Relaxed structures: MgZnO2

Biaxial strain was applied to MgZnO2 in the (001) plane. Positive strain is tensile. Indices refer to the conventional cell of the ordered crystal (C2/m). On the cubic axes of the simpler crystal in which Mg and Zn aren't told apart, (001) is of the type {533}. The atoms and the rest of the lattice relaxed, so that the only stress is the imposed one.

MgZnO2 (C2/m), relaxed in r2SCAN (VASP):
{"group": "C2/m", "cell": {"a": 19.65, "b": 2.998, "c": 5.185, "beta": 95.03}, "sites": [["Mg", "4i", 0.1256, 0, 0.8742], ["Mg", "4i", 0.2489, 0, 0.2497], ["O", "4i", 0.0636, 0, 0.185], ["O", "4i", 0.0643, 0.5, 0.6907], ["O", "4i", 0.1883, 0.5, 0.058], ["O", "4i", 0.1898, 0, 0.5678], ["Zn", "2b", 0, 0.5, 0], ["Zn", "2c", 0, 0, 0.5], ["Zn", "4i", 0.1264, 0.5, 0.3756]]}

MgZnO2 (C2/m), relaxed in PBEsol (VASP):
{"group": "C2/m", "cell": {"a": 19.665, "b": 3.004, "c": 5.192, "beta": 95.04}, "sites": [["Mg", "4i", 0.1253, 0, 0.8741], ["Mg", "4i", 0.2487, 0, 0.2498], ["O", "4i", 0.0634, 0, 0.1858], ["O", "4i", 0.064, 0.5, 0.6904], ["O", "4i", 0.1882, 0.5, 0.0581], ["O", "4i", 0.1896, 0, 0.5675], ["Zn", "2b", 0, 0.5, 0], ["Zn", "2c", 0, 0, 0.5], ["Zn", "4i", 0.1263, 0.5, 0.3759]]}

MgZnO2 (C2/m), -3% biaxial strain in the (001) plane, relaxed in r2SCAN (VASP):
{"group": "C2/m", "cell": {"a": 19.06, "b": 2.908, "c": 5.292, "beta": 95.24}, "sites": [["Mg", "4i", 0.1256, 0, 0.8753], ["Mg", "4i", 0.2486, 0, 0.2489], ["O", "4i", 0.064, 0.5, 0.6917], ["O", "4i", 0.064, 0, 0.1843], ["O", "4i", 0.1884, 0.5, 0.0568], ["O", "4i", 0.1897, 0, 0.5686], ["Zn", "2b", 0, 0.5, 0], ["Zn", "2c", 0, 0, 0.5], ["Zn", "4i", 0.1263, 0.5, 0.377]]}

MgZnO2 (C2/m), -3% biaxial strain in the (001) plane, relaxed in PBEsol (VASP):
{"group": "C2/m", "cell": {"a": 19.075, "b": 2.913, "c": 5.303, "beta": 95.23}, "sites": [["Mg", "4i", 0.1253, 0, 0.8754], ["Mg", "4i", 0.2484, 0, 0.249], ["O", "4i", 0.0637, 0.5, 0.6915], ["O", "4i", 0.0639, 0, 0.185], ["O", "4i", 0.1882, 0.5, 0.0569], ["O", "4i", 0.1896, 0, 0.5684], ["Zn", "2b", 0, 0.5, 0], ["Zn", "2c", 0, 0, 0.5], ["Zn", "4i", 0.1262, 0.5, 0.3776]]}

MgZnO2 (C2/m), -1.5% biaxial strain in the (001) plane, relaxed in r2SCAN (VASP):
{"group": "C2/m", "cell": {"a": 19.355, "b": 2.953, "c": 5.238, "beta": 95.17}, "sites": [["Mg", "4i", 0.1256, 0, 0.8747], ["Mg", "4i", 0.2488, 0, 0.2494], ["O", "4i", 0.0638, 0, 0.1845], ["O", "4i", 0.0641, 0.5, 0.6911], ["O", "4i", 0.1883, 0.5, 0.0573], ["O", "4i", 0.1897, 0, 0.568], ["Zn", "2b", 0, 0.5, 0], ["Zn", "2c", 0, 0, 0.5], ["Zn", "4i", 0.1262, 0.5, 0.3761]]}

MgZnO2 (C2/m), -1.5% biaxial strain in the (001) plane, relaxed in PBEsol (VASP):
{"group": "C2/m", "cell": {"a": 19.37, "b": 2.958, "c": 5.246, "beta": 95.17}, "sites": [["Mg", "4i", 0.1253, 0, 0.8747], ["Mg", "4i", 0.2486, 0, 0.2494], ["O", "4i", 0.0636, 0, 0.1852], ["O", "4i", 0.0638, 0.5, 0.6908], ["O", "4i", 0.1882, 0.5, 0.0574], ["O", "4i", 0.1896, 0, 0.5678], ["Zn", "2b", 0, 0.5, 0], ["Zn", "2c", 0, 0, 0.5], ["Zn", "4i", 0.1262, 0.5, 0.3766]]}

MgZnO2 (C2/m), +1.5% biaxial strain in the (001) plane, relaxed in r2SCAN (VASP):
{"group": "C2/m", "cell": {"a": 19.944, "b": 3.043, "c": 5.137, "beta": 94.81}, "sites": [["Mg", "4i", 0.1256, 0, 0.8741], ["Mg", "4i", 0.2491, 0, 0.2501], ["O", "4i", 0.0634, 0, 0.1859], ["O", "4i", 0.0646, 0.5, 0.6909], ["O", "4i", 0.1883, 0.5, 0.059], ["O", "4i", 0.1899, 0, 0.5679], ["Zn", "2b", 0, 0.5, 0], ["Zn", "2c", 0, 0, 0.5], ["Zn", "4i", 0.1264, 0.5, 0.3755]]}

MgZnO2 (C2/m), +1.5% biaxial strain in the (001) plane, relaxed in PBEsol (VASP):
{"group": "C2/m", "cell": {"a": 19.96, "b": 3.049, "c": 5.14, "beta": 94.85}, "sites": [["Mg", "4i", 0.1253, 0, 0.8739], ["Mg", "4i", 0.2489, 0, 0.2501], ["O", "4i", 0.0632, 0, 0.1866], ["O", "4i", 0.0643, 0.5, 0.6905], ["O", "4i", 0.1881, 0.5, 0.0591], ["O", "4i", 0.1896, 0, 0.5676], ["Zn", "2b", 0, 0.5, 0], ["Zn", "2c", 0, 0, 0.5], ["Zn", "4i", 0.1263, 0.5, 0.3756]]}

MgZnO2 (C2/m), +3% biaxial strain in the (001) plane, relaxed in r2SCAN (VASP):
{"group": "C2/m", "cell": {"a": 20.24, "b": 3.088, "c": 5.09, "beta": 94.48}, "sites": [["Mg", "4i", 0.1256, 0, 0.8742], ["Mg", "4i", 0.2493, 0, 0.2506], ["O", "4i", 0.063, 0, 0.1872], ["O", "4i", 0.0649, 0.5, 0.6915], ["O", "4i", 0.1882, 0.5, 0.0602], ["O", "4i", 0.1899, 0, 0.5684], ["Zn", "2b", 0, 0.5, 0], ["Zn", "2c", 0, 0, 0.5], ["Zn", "4i", 0.1264, 0.5, 0.3756]]}

MgZnO2 (C2/m), +3% biaxial strain in the (001) plane, relaxed in PBEsol (VASP):
{"group": "C2/m", "cell": {"a": 20.256, "b": 3.094, "c": 5.091, "beta": 94.55}, "sites": [["Mg", "4i", 0.1253, 0, 0.874], ["Mg", "4i", 0.2491, 0, 0.2506], ["O", "4i", 0.0629, 0, 0.1879], ["O", "4i", 0.0646, 0.5, 0.6911], ["O", "4i", 0.1881, 0.5, 0.0605], ["O", "4i", 0.1897, 0, 0.5681], ["Zn", "2b", 0, 0.5, 0], ["Zn", "2c", 0, 0, 0.5], ["Zn", "4i", 0.1263, 0.5, 0.3757]]}

MgZnO2 (C2/m), +3% biaxial strain in the (001) plane, other dimensions held, relaxed in r2SCAN (VASP):
{"group": "C2/m", "cell": {"a": 20.239, "b": 3.088, "c": 5.186, "beta": 95.18}, "sites": [["Mg", "4i", 0.1255, 0, 0.8733], ["Mg", "4i", 0.2491, 0, 0.2503], ["O", "4i", 0.0632, 0, 0.1853], ["O", "4i", 0.0644, 0.5, 0.6898], ["O", "4i", 0.1882, 0.5, 0.0589], ["O", "4i", 0.1897, 0, 0.567], ["Zn", "2b", 0, 0.5, 0], ["Zn", "2c", 0, 0, 0.5], ["Zn", "4i", 0.1262, 0.5, 0.3747]]}

MgZnO2 (C2/m), +3% biaxial strain in the (001) plane, other dimensions held, relaxed in PBEsol (VASP):
{"group": "C2/m", "cell": {"a": 20.255, "b": 3.094, "c": 5.193, "beta": 95.19}, "sites": [["Mg", "4i", 0.1252, 0, 0.8731], ["Mg", "4i", 0.2489, 0, 0.2504], ["O", "4i", 0.063, 0, 0.1861], ["O", "4i", 0.0641, 0.5, 0.6894], ["O", "4i", 0.1881, 0.5, 0.0592], ["O", "4i", 0.1895, 0, 0.5666], ["Zn", "2b", 0, 0.5, 0], ["Zn", "2c", 0, 0, 0.5], ["Zn", "4i", 0.1261, 0.5, 0.3748]]}
